Relaxed structures: Cs2NaBr3

Films of Cs2NaBr3 with (11-20) faces were cut to different thicknesses. Each has the bulk's composition, and bare surfaces. Indices refer to the conventional cell of the ordered crystal (P-3m1). The in-plane lattice was held at the bulk's, and all atoms relaxed.

The (11-20) surface of Cs2NaBr3 (P-3m1), 4.7 Å film, relaxed in PBEsol (GPAW):
12
Lattice="12.0269 0 0 0 8.1958 0 0 0 15.3667" pbc="T T F"
Cs 3.846 1.276 6.386
Cs 8.181 6.92 6.386
Br 10.346 1.762 6.57
Br 1.681 6.434 6.57
Br 6.013 4.098 6.657
Na 0 4.098 7.373
Na 0 0 7.994
Br 6.013 0 8.71
Br 1.681 2.336 8.796
Br 10.346 5.86 8.796
Cs 8.181 2.822 8.98
Cs 3.846 5.374 8.98

The (11-20) surface of Cs2NaBr3 (P-3m1), 7.1 Å film, relaxed in PBEsol (GPAW):
18
Lattice="12.0269 0 0 0 8.1958 0 0 0 17.7335" pbc="T T F"
Cs 3.729 1.208 6.338
Br 6.013 4.098 6.261
Cs 8.298 6.988 6.338
Br 10.578 1.623 6.704
Br 1.449 6.573 6.704
Na 0 4.098 7.121
Na 0 0 8.867
Br 6.013 0 8.867
Br 1.792 2.576 8.867
Cs 8.057 2.853 8.867
Cs 3.97 5.343 8.867
Br 10.235 5.62 8.867
Na 0 4.098 10.612
Br 10.578 1.623 11.029
Br 1.449 6.573 11.029
Cs 3.729 1.208 11.395
Cs 8.298 6.988 11.395
Br 6.013 4.098 11.473

The (11-20) surface of Cs2NaBr3 (P-3m1), 9.5 Å film, relaxed in PBEsol (GPAW):
24
Lattice="12.0269 0 0 0 8.1958 0 0 0 20.1002" pbc="T T F"
Br 6.013 4.098 6.163
Cs 3.611 1.282 6.3
Cs 8.416 6.914 6.3
Br 10.59 1.637 6.699
Br 1.437 6.559 6.699
Na 0 4.098 7.387
Br 6.013 0 8.549
Na 0 0 8.677
Cs 8.041 2.889 8.715
Cs 3.986 5.307 8.715
Br 1.742 2.541 8.992
Br 10.285 5.655 8.992
Br 10.285 1.557 11.108
Br 1.742 6.638 11.108
Cs 3.986 1.209 11.385
Na 0 4.098 11.423
Cs 8.041 6.987 11.385
Br 6.013 4.098 11.551
Na 0 0 12.713
Br 1.437 2.461 13.401
Br 10.59 5.735 13.401
Cs 8.416 2.816 13.801
Cs 3.611 5.38 13.801
Br 6.013 0 13.937
